Relaxed structures: Cs3K2AgSb2

In Cs3K2AgSb2, one Ag atom in 4 was replaced by Cd or Au. All runs used one cell of 32 atoms, in which the atoms and the lattice relaxed.

Cs3K2AgSb2 (R-3m), relaxed in r2SCAN+rVV10 (our DFT code):
{"group": "R-3m", "cell": {"a": 6.194, "c": 29.216}, "sites": [["Ag", "3b", 0, 0, 0.5], ["Cs", "3a", 0, 0, 0], ["Cs", "6c", 0, 0, 0.1373], ["K", "6c", 0, 0, 0.2852], ["Sb", "6c", 0, 0, 0.4083]]}

Cs3K2AgSb2 (R-3m), relaxed in B3LYP (VASP):
{"group": "R-3m", "cell": {"a": 6.399, "c": 30.321}, "sites": [["Ag", "3b", 0, 0, 0.5], ["Cs", "3a", 0, 0, 0], ["Cs", "6c", 0, 0, 0.134], ["K", "6c", 0, 0, 0.2853], ["Sb", "6c", 0, 0, 0.409]]}

Cd substituting for Ag in Cs3K2AgSb2 (R-3m), 1 in 4, spin-polarized, relaxed in r2SCAN (our DFT code):
{"group": "R-3m", "cell": {"a": 12.614, "c": 29.592}, "sites": [["Ag", "9e", 0, 0.5, 0], ["Cd", "3a", 0, 0, 0], ["Cs", "3b", 0, 0, 0.5], ["Cs", "6c", 0, 0, 0.3653], ["Cs", "9d", 0, 0.5, 0.5], ["Cs", "18h", 0.008, 0.504, 0.3642], ["K", "6c", 0, 0, 0.2157], ["K", "18h", 0.0012, 0.5006, 0.2148], ["Sb", "6c", 0, 0, 0.0922], ["Sb", "18h", 0.0006, 0.5003, 0.0914]]}

Cd substituting for Ag in Cs3K2AgSb2 (R-3m), 1 in 4, spin-polarized, relaxed in PBEsol (our DFT code):
{"group": "R-3m", "cell": {"a": 12.415, "c": 29.185}, "sites": [["Ag", "9e", 0, 0.5, 0], ["Cd", "3a", 0, 0, 0], ["Cs", "3b", 0, 0, 0.5], ["Cs", "6c", 0, 0, 0.3669], ["Cs", "9d", 0, 0.5, 0.5], ["Cs", "18h", 0.0089, 0.5044, 0.3642], ["K", "6c", 0, 0, 0.2172], ["K", "18h", 0.0014, 0.5007, 0.2155], ["Sb", "6c", 0, 0, 0.0926], ["Sb", "18h", 0.0009, 0.5004, 0.0917]]}

Cd substituting for Ag in Cs3K2AgSb2 (R-3m), 1 in 4, spin-polarized, relaxed in r2SCAN+rVV10 (our DFT code):
{"group": "R-3m", "cell": {"a": 12.465, "c": 29.261}, "sites": [["Ag", "9e", 0, 0.5, 0], ["Cd", "3a", 0, 0, 0], ["Cs", "3b", 0, 0, 0.5], ["Cs", "6c", 0, 0, 0.3648], ["Cs", "9d", 0, 0.5, 0.5], ["Cs", "18h", 0.008, 0.504, 0.3635], ["K", "6c", 0, 0, 0.216], ["K", "18h", 0.0011, 0.5005, 0.215], ["Sb", "6c", 0, 0, 0.0928], ["Sb", "18h", 0.0007, 0.5003, 0.0919]]}

Cd substituting for Ag in Cs3K2AgSb2 (R-3m), 1 in 4, spin-polarized, relaxed in HSE06 (our DFT code):
{"group": "R-3m", "cell": {"a": 12.69, "c": 29.746}, "sites": [["Ag", "9e", 0, 0.5, 0], ["Cd", "3a", 0, 0, 0], ["Cs", "3b", 0, 0, 0.5], ["Cs", "6c", 0, 0, 0.3669], ["Cs", "9d", 0, 0.5, 0.5], ["Cs", "18h", 0.008, 0.504, 0.366], ["K", "6c", 0, 0, 0.2153], ["K", "18h", 0.0018, 0.5009, 0.2152], ["Sb", "6c", 0, 0, 0.0913], ["Sb", "18h", 0.0002, 0.5001, 0.0913]]}

Cd substituting for Ag in Cs3K2AgSb2 (R-3m), 1 in 4, spin-polarized, relaxed in B3LYP (VASP):
{"group": "R-3m", "cell": {"a": 12.884, "c": 30.382}, "sites": [["Ag", "9e", 0, 0.5, 0], ["Cd", "3a", 0, 0, 0], ["Cs", "3b", 0, 0, 0.5], ["Cs", "6c", 0, 0, 0.3676], ["Cs", "9d", 0, 0.5, 0.5], ["Cs", "18h", 0.008, 0.504, 0.3668], ["K", "6c", 0, 0, 0.2152], ["K", "18h", 0.0019, 0.501, 0.215], ["Sb", "6c", 0, 0, 0.0913], ["Sb", "18h", 0.0003, 0.5001, 0.0911]]}

Au substituting for Ag in Cs3K2AgSb2 (R-3m), 1 in 4, relaxed in r2SCAN (our DFT code):
{"group": "R-3m", "cell": {"a": 12.524, "c": 29.474}, "sites": [["Ag", "9e", 0, 0.5, 0], ["Au", "3a", 0, 0, 0], ["Cs", "3b", 0, 0, 0.5], ["Cs", "6c", 0, 0, 0.3626], ["Cs", "9d", 0, 0.5, 0.5], ["Cs", "18h", 0.0026, 0.5013, 0.6369], ["K", "6c", 0, 0, 0.2144], ["K", "18h", 0.0011, 0.5005, 0.2144], ["Sb", "6c", 0, 0, 0.0909], ["Sb", "18h", 0.0002, 0.5001, 0.9086]]}

Au substituting for Ag in Cs3K2AgSb2 (R-3m), 1 in 4, relaxed in PBEsol (our DFT code):
{"group": "R-3m", "cell": {"a": 12.333, "c": 29.11}, "sites": [["Ag", "9e", 0, 0.5, 0], ["Au", "3a", 0, 0, 0], ["Cs", "3b", 0, 0, 0.5], ["Cs", "6c", 0, 0, 0.3635], ["Cs", "9d", 0, 0.5, 0.5], ["Cs", "18h", 0.0027, 0.5013, 0.636], ["K", "6c", 0, 0, 0.2157], ["K", "18h", 0.001, 0.5005, 0.2154], ["Sb", "6c", 0, 0, 0.0915], ["Sb", "18h", 0.0002, 0.5001, 0.9083]]}

Au substituting for Ag in Cs3K2AgSb2 (R-3m), 1 in 4, relaxed in r2SCAN+rVV10 (our DFT code):
{"group": "R-3m", "cell": {"a": 12.382, "c": 29.17}, "sites": [["Ag", "9e", 0, 0.5, 0], ["Au", "3a", 0, 0, 0], ["Cs", "3b", 0, 0, 0.5], ["Cs", "6c", 0, 0, 0.3619], ["Cs", "9d", 0, 0.5, 0.5], ["Cs", "18h", 0.0024, 0.5012, 0.6376], ["K", "6c", 0, 0, 0.2147], ["K", "18h", 0.001, 0.5005, 0.2148], ["Sb", "6c", 0, 0, 0.0915], ["Sb", "18h", 0.0003, 0.5001, 0.9082]]}

Au substituting for Ag in Cs3K2AgSb2 (R-3m), 1 in 4, relaxed in HSE06 (our DFT code):
{"group": "R-3m", "cell": {"a": 12.582, "c": 29.651}, "sites": [["Ag", "9e", 0, 0.5, 0], ["Au", "3a", 0, 0, 0], ["Cs", "3b", 0, 0, 0.5], ["Cs", "6c", 0, 0, 0.3646], ["Cs", "9d", 0, 0.5, 0.5], ["Cs", "18h", 0.0027, 0.5014, 0.6351], ["K", "6c", 0, 0, 0.215], ["K", "18h", 0.001, 0.5005, 0.2148], ["Sb", "6c", 0, 0, 0.0904], ["Sb", "18h", 0.0002, 0.5001, 0.9088]]}

Au substituting for Ag in Cs3K2AgSb2 (R-3m), 1 in 4, relaxed in B3LYP (VASP):
{"group": "R-3m", "cell": {"a": 12.782, "c": 30.267}, "sites": [["Ag", "9e", 0, 0.5, 0], ["Au", "3a", 0, 0, 0], ["Cs", "3b", 0, 0, 0.5], ["Cs", "6c", 0, 0, 0.3653], ["Cs", "9d", 0, 0.5, 0.5], ["Cs", "18h", 0.0029, 0.5015, 0.6344], ["K", "6c", 0, 0, 0.2154], ["K", "18h", 0.001, 0.5005, 0.2146], ["Sb", "6c", 0, 0, 0.0905], ["Sb", "18h", 0.0002, 0.5001, 0.9089]]}
